Relaxed structures: KNaMnF4

In KNaMnF4, every Mn atom was replaced by Fe or Co. Each began in the structure of KNaMnF4, and the atoms and the lattice relaxed within its symmetry.

KNaMnF4 (Amm2), spin-polarized, unstable to distortion according to a learned potential, relaxed in PBEsol (GPAW):
{"group": "Amm2", "cell": {"a": 5.874, "b": 5.871, "c": 12.493}, "sites": [["F", "2a", 0, 0, 0.1622], ["F", "2a", 0, 0, 0.8286], ["F", "2b", 0.5, 0, 0.3286], ["F", "2b", 0.5, 0, 0.6622], ["F", "8f", 0.25, 0.25, 0.505], ["K", "2a", 0, 0, 0.3558], ["K", "2b", 0.5, 0, 0.8558], ["Mn", "2a", 0, 0, 0.998], ["Mn", "2b", 0.5, 0, 0.498], ["Na", "2a", 0, 0, 0.6455], ["Na", "2b", 0.5, 0, 0.1455]]}

KNaFeF4 (Fmm2), spin-polarized, unstable to distortion according to a learned potential, relaxed in PBEsol (GPAW) (doubtful):
{"group": "Fmm2", "cell": {"a": 5.846, "b": 5.849, "c": 12.099}, "sites": [["F", "4a", 0, 0, 0.168], ["F", "4a", 0, 0, 0.8402], ["F", "8b", 0.25, 0.25, 0.4933], ["Fe", "4a", 0, 0, 0.0024], ["K", "4a", 0, 0, 0.6402], ["Na", "4a", 0, 0, 0.3625]]}

KNaFeF4 (Amm2), held on the lattice of KNaMnF4, spin-polarized, relaxed in PBEsol (GPAW):
{"group": "Amm2", "cell": {"a": 5.873, "b": 5.871, "c": 12.495}, "sites": [["F", "2a", 0, 0, 0.1578], ["F", "2a", 0, 0, 0.8376], ["F", "2b", 0.5, 0, 0.3376], ["F", "2b", 0.5, 0, 0.6578], ["F", "8f", 0.2499, 0.2499, 0.5068], ["Fe", "2a", 0, 0, 0.9991], ["Fe", "2b", 0.5, 0, 0.4991], ["K", "2a", 0, 0, 0.3576], ["K", "2b", 0.5, 0, 0.8577], ["Na", "2a", 0, 0, 0.6341], ["Na", "2b", 0.5, 0, 0.1342]]}
